Crystal record: PtZr2S3Se3 (P3m1)

PtZr2S3Se3 was derived from HfZr2S3Se3 (P3m1; itself made from ZrS2 by substitution) by replacing Hf by Pt.

The geometry is from r2SCAN+rVV10 (VASP, 450 eV cutoff) under symmetry constraints. Single-point runs followed with G0W0@PBEsol (VASP). Values from rev-vdW-DF2 (VASP) follow a separate relaxation.

Computing times, on virtual CPUs of a shared Intel Xeon server
Method | k-points | One run
r2SCAN+rVV10 (VASP) | 11×11×2 | 6.2 min on 2 CPUs
rev-vdW-DF2 (VASP) | 11×11×2 | 2.2 min on 8 CPUs
revTPSS (VASP) | 11×11×2 | 15 min on 1 CPU
HSE06 (VASP) | 6×6×1 | 6.2 min on 6 CPUs
G0W0@PBEsol (VASP) | 5×5×1 | 18 min on 16 CPUs
One run is the wall time to compute the 9-atom cell from scratch, at fixed geometry with those k-points, plus any analysis of its bands, orbitals and charges, which differs between methods.

The G0W0@PBEsol k-mesh misses a band edge, which was reached by a step of 0.25 eV along the r2SCAN+rVV10 bands. Spin-orbit coupling is left out of the properties listed below, though the crystal holds Pt. The formation energy's elemental references include the S8 molecule.

Trigonal, P3m1 (No. 156), with a = 3.692 Å, c = 17.413 Å
S 1c (2/3, 1/3, 0.4063), 1b (1/3, 2/3, 0.5693), 1c (2/3, 1/3, 0.0946)
Se 1c (2/3, 1/3, 0.7443), 1b (1/3, 2/3, 0.9194), 1b (1/3, 2/3, 0.2641)
Zr 1a (0, 0, 0.0131), 1a (0, 0, 0.6501)
Pt 1a (0, 0, 0.3387)

Zr has 3 S at 2.55 to 2.56 and 3 Se at 2.68 to 2.69 Å; Pt has 3 S at 2.44 and 3 Se at 2.50 Å.

Property | r2SCAN+rVV10 | G0W0@PBEsol | rev-vdW-DF2
Band gap (eV) | 0.53 | 0.92 | 0.19
Formation energy (eV/atom) | −1.295 | n/a | −1.160
Volume per atom (Å³) | 22.84 | n/a | 22.49
Harmonic-mean electron mass (m_e) | 0.581 | n/a | n/a
Harmonic-mean hole mass (m_e) | 1.05 | n/a | n/a

In r2SCAN+rVV10 the gap is indirect; the valence edge is mainly S p and Se p; the conduction edge is mainly Zr d.